Relaxed structures: Ru2Al3

In Ru2Al3, every Ru atom was replaced by W or Os. Each began in the structure of Ru2Al3, and the atoms and the lattice relaxed within its symmetry.

W2Al3 (I4/mmm), relaxed in LDA (VASP):
{"group": "I4/mmm", "cell": {"a": 3.308, "c": 13.664}, "sites": [["Al", "2a", 0, 0, 0], ["Al", "4e", 0, 0, 0.1962], ["W", "4e", 0, 0, 0.4069]]}

Os2Al3 (I4/mmm), relaxed in PBEsol (our DFT code):
{"group": "I4/mmm", "cell": {"a": 3.1, "c": 14.169}, "sites": [["Al", "2a", 0, 0, 0], ["Al", "4e", 0, 0, 0.196], ["Os", "4e", 0, 0, 0.3937]]}

Os2Al3 (I4/mmm), relaxed in LDA (VASP):
{"group": "I4/mmm", "cell": {"a": 3.09, "c": 14.093}, "sites": [["Al", "2a", 0, 0, 0], ["Al", "4e", 0, 0, 0.1962], ["Os", "4e", 0, 0, 0.3935]]}

Os2Al3 (I4/mmm), relaxed in r2SCAN (our DFT code):
{"group": "I4/mmm", "cell": {"a": 3.104, "c": 14.178}, "sites": [["Al", "2a", 0, 0, 0], ["Al", "4e", 0, 0, 0.1959], ["Os", "4e", 0, 0, 0.3935]]}

W2Al3 (I4/mmm), held on the lattice of Ru2Al3, relaxed in PBEsol (our DFT code):
{"group": "I4/mmm", "cell": {"a": 3.072, "c": 14.269}, "sites": [["Al", "2a", 0, 0, 0], ["Al", "4e", 0, 0, 0.199], ["W", "4e", 0, 0, 0.4015]]}

W2Al3 (I4/mmm), held on the lattice of Ru2Al3, relaxed in LDA (VASP):
{"group": "I4/mmm", "cell": {"a": 3.057, "c": 14.178}, "sites": [["Al", "2a", 0, 0, 0], ["Al", "4e", 0, 0, 0.1991], ["W", "4e", 0, 0, 0.4016]]}

W2Al3 (I4/mmm), held on the lattice of Ru2Al3, relaxed in r2SCAN (our DFT code):
{"group": "I4/mmm", "cell": {"a": 3.075, "c": 14.295}, "sites": [["Al", "2a", 0, 0, 0], ["Al", "4e", 0, 0, 0.1992], ["W", "4e", 0, 0, 0.4012]]}
